Relaxed structures: Cu6Sn

Biaxial strain was applied to Cu6Sn in the (10-10) plane. Positive strain is tensile. Indices refer to the conventional cell of the ordered crystal (R-3m). On the cubic axes of the simpler crystal in which Cu and Sn aren't told apart, (10-10) is of the type {211}. The atoms and the rest of the lattice relaxed, so that the only stress is the imposed one.

Cu6Sn (R-3m), relaxed in SOGGA (VASP):
{"group": "R-3m", "cell": {"a": 4.133, "c": 17.996}, "sites": [["Cu", "6c", 0, 0, 0.1447], ["Cu", "6c", 0, 0, 0.2784], ["Cu", "6c", 0, 0, 0.4318], ["Sn", "3a", 0, 0, 0]]}

Cu6Sn (R-3m), +0.75% biaxial strain in the (10-10) plane, relaxed in r2SCAN (our DFT code):
{"group": "C2/m", "cell": {"a": 7.133, "b": 4.19, "c": 6.601, "beta": 112.34}, "sites": [["Cu", "4i", 0.0668, 0.5, 0.7023], ["Cu", "4i", 0.1443, 0, 0.4324], ["Cu", "4i", 0.2238, 0.5, 0.1705], ["Sn", "2a", 0, 0, 0]]}

Cu6Sn (R-3m), +0.75% biaxial strain in the (10-10) plane, relaxed in PBEsol (our DFT code):
{"group": "C2/m", "cell": {"a": 7.097, "b": 4.173, "c": 6.577, "beta": 112.48}, "sites": [["Cu", "4i", 0.0668, 0.5, 0.7027], ["Cu", "4i", 0.1444, 0, 0.4326], ["Cu", "4i", 0.2237, 0.5, 0.1698], ["Sn", "2a", 0, 0, 0]]}

Cu6Sn (R-3m), +0.75% biaxial strain in the (10-10) plane, relaxed in SOGGA (VASP):
{"group": "C2/m", "cell": {"a": 7.088, "b": 4.164, "c": 6.538, "beta": 112.45}, "sites": [["Cu", "4i", 0.0673, 0.5, 0.7039], ["Cu", "4i", 0.1446, 0, 0.4333], ["Cu", "4i", 0.2227, 0.5, 0.1671], ["Sn", "2a", 0, 0, 0]]}

Cu6Sn (R-3m), +1.5% biaxial strain in the (10-10) plane, relaxed in r2SCAN (our DFT code):
{"group": "C2/m", "cell": {"a": 7.058, "b": 4.221, "c": 6.689, "beta": 113.23}, "sites": [["Cu", "4i", 0.0659, 0.5, 0.7012], ["Cu", "4i", 0.1441, 0, 0.4315], ["Cu", "4i", 0.2249, 0.5, 0.1732], ["Sn", "2a", 0, 0, 0]]}

Cu6Sn (R-3m), +1.5% biaxial strain in the (10-10) plane, relaxed in PBEsol (our DFT code):
{"group": "C2/m", "cell": {"a": 7.018, "b": 4.204, "c": 6.669, "beta": 113.46}, "sites": [["Cu", "4i", 0.0658, 0.5, 0.7015], ["Cu", "4i", 0.1443, 0, 0.4318], ["Cu", "4i", 0.2249, 0.5, 0.1725], ["Sn", "2a", 0, 0, 0]]}

Cu6Sn (R-3m), +1.5% biaxial strain in the (10-10) plane, relaxed in SOGGA (VASP):
{"group": "C2/m", "cell": {"a": 7.012, "b": 4.195, "c": 6.627, "beta": 113.38}, "sites": [["Cu", "4i", 0.0664, 0.5, 0.7029], ["Cu", "4i", 0.1445, 0, 0.4325], ["Cu", "4i", 0.2238, 0.5, 0.1696], ["Sn", "2a", 0, 0, 0]]}

Cu6Sn (R-3m), +2.25% biaxial strain in the (10-10) plane, relaxed in r2SCAN (our DFT code):
{"group": "C2/m", "cell": {"a": 6.993, "b": 4.253, "c": 6.764, "beta": 113.84}, "sites": [["Cu", "4i", 0.0654, 0.5, 0.6998], ["Cu", "4i", 0.1439, 0, 0.4309], ["Cu", "4i", 0.2255, 0.5, 0.1755], ["Sn", "2a", 0, 0, 0]]}

Cu6Sn (R-3m), +2.25% biaxial strain in the (10-10) plane, relaxed in PBEsol (our DFT code):
{"group": "C2/m", "cell": {"a": 6.954, "b": 4.235, "c": 6.745, "beta": 114.09}, "sites": [["Cu", "4i", 0.0653, 0.5, 0.7003], ["Cu", "4i", 0.144, 0, 0.4312], ["Cu", "4i", 0.2255, 0.5, 0.1746], ["Sn", "2a", 0, 0, 0]]}

Cu6Sn (R-3m), +2.25% biaxial strain in the (10-10) plane, relaxed in SOGGA (VASP):
{"group": "C2/m", "cell": {"a": 6.949, "b": 4.226, "c": 6.701, "beta": 113.97}, "sites": [["Cu", "4i", 0.0658, 0.5, 0.7017], ["Cu", "4i", 0.1442, 0, 0.432], ["Cu", "4i", 0.2243, 0.5, 0.1717], ["Sn", "2a", 0, 0, 0]]}

Cu6Sn (R-3m), +2.25% biaxial strain in the (10-10) plane, other dimensions held, relaxed in r2SCAN (our DFT code):
{"group": "C2/m", "cell": {"a": 7.204, "b": 4.253, "c": 6.646, "beta": 111.18}, "sites": [["Cu", "4i", 0.0669, 0.5, 0.7006], ["Cu", "4i", 0.1436, 0, 0.431], ["Cu", "4i", 0.2243, 0.5, 0.1744], ["Sn", "2a", 0, 0, 0]]}

Cu6Sn (R-3m), +2.25% biaxial strain in the (10-10) plane, other dimensions held, relaxed in PBEsol (our DFT code):
{"group": "C2/m", "cell": {"a": 7.173, "b": 4.235, "c": 6.616, "beta": 111.19}, "sites": [["Cu", "4i", 0.0671, 0.5, 0.7011], ["Cu", "4i", 0.1438, 0, 0.4314], ["Cu", "4i", 0.224, 0.5, 0.1734], ["Sn", "2a", 0, 0, 0]]}

Cu6Sn (R-3m), +2.25% biaxial strain in the (10-10) plane, other dimensions held, relaxed in SOGGA (VASP):
{"group": "C2/m", "cell": {"a": 7.159, "b": 4.226, "c": 6.582, "beta": 111.26}, "sites": [["Cu", "4i", 0.0677, 0.5, 0.7026], ["Cu", "4i", 0.1442, 0, 0.4326], ["Cu", "4i", 0.2226, 0.5, 0.1698], ["Sn", "2a", 0, 0, 0]]}
